Relaxed structures: Ti2F3Br3

In Ti2F3Br3, a fraction x of the Br atoms was replaced by I. Every composition used one cell of 8 atoms with 3 of these sites, and the atoms and the lattice relaxed.

Ti2F3Br3 (Amm2), relaxed in r2SCAN+D3(BJ) (VASP) (doubtful):
{"group": "Amm2", "cell": {"a": 5.367, "b": 10.064, "c": 6.815}, "sites": [["Br", "2a", 0, 0, 0.6953], ["Br", "4e", 0.5, 0.1965, 0.8909], ["F", "2b", 0.5, 0, 0.2353], ["F", "4d", 0, 0.1219, 0.1277], ["Ti", "4c", 0.2579, 0, 0.0101]]}

Ti2F3Br3 (Amm2), relaxed in HSE06+D3 (VASP):
{"group": "Amm2", "cell": {"a": 5.383, "b": 10.469, "c": 6.886}, "sites": [["Br", "2a", 0, 0, 0.7014], ["Br", "4e", 0.5, 0.1876, 0.8916], ["F", "2b", 0.5, 0, 0.2346], ["F", "4d", 0, 0.1166, 0.1223], ["Ti", "4c", 0.2621, 0, 0.0119]]}

Ti2F3Br3 (Amm2), relaxed in LDA (SIESTA):
{"group": "Amm2", "cell": {"a": 5.29, "b": 9.494, "c": 6.841}, "sites": [["Br", "2a", 0, 0, 0.6984], ["Br", "4e", 0.5, 0.2054, 0.8927], ["F", "2b", 0.5, 0, 0.2266], ["F", "4d", 0, 0.1284, 0.1307], ["Ti", "4c", 0.2498, 0, 0.0081]]}

Ti2F3I3 (Amm2), relaxed in rev-vdW-DF2 (VASP):
{"group": "Amm2", "cell": {"a": 5.456, "b": 10.01, "c": 7.921}, "sites": [["F", "2b", 0.5, 0, 0.2029], ["F", "4d", 0, 0.1225, 0.1163], ["I", "2a", 0, 0, 0.7082], ["I", "4e", 0.5, 0.2243, 0.9116], ["Ti", "4c", 0.2531, 0, 0.0104]]}

Ti2F3I3 (Amm2), relaxed in HSE06+D3 (VASP) (doubtful: it relaxed to a cell whose proportions differ from the given one's by over 8%):
{"group": "Amm2", "cell": {"a": 5.484, "b": 9.644, "c": 8.952}, "sites": [["F", "2b", 0.5, 0, 0.1806], ["F", "4d", 0, 0.1251, 0.0957], ["I", "2a", 0, 0, 0.7451], ["I", "4e", 0.5, 0.2327, 0.924], ["Ti", "4c", 0.2612, 0, 0.0114]]}

Ti2F3I3 (Amm2), relaxed in LDA (SIESTA):
{"group": "Amm2", "cell": {"a": 5.367, "b": 9.629, "c": 7.791}, "sites": [["F", "2b", 0.5, 0, 0.2018], ["F", "4d", 0, 0.1254, 0.1173], ["I", "2a", 0, 0, 0.7061], ["I", "4e", 0.5, 0.2313, 0.9127], ["Ti", "4c", 0.2501, 0, 0.01]]}
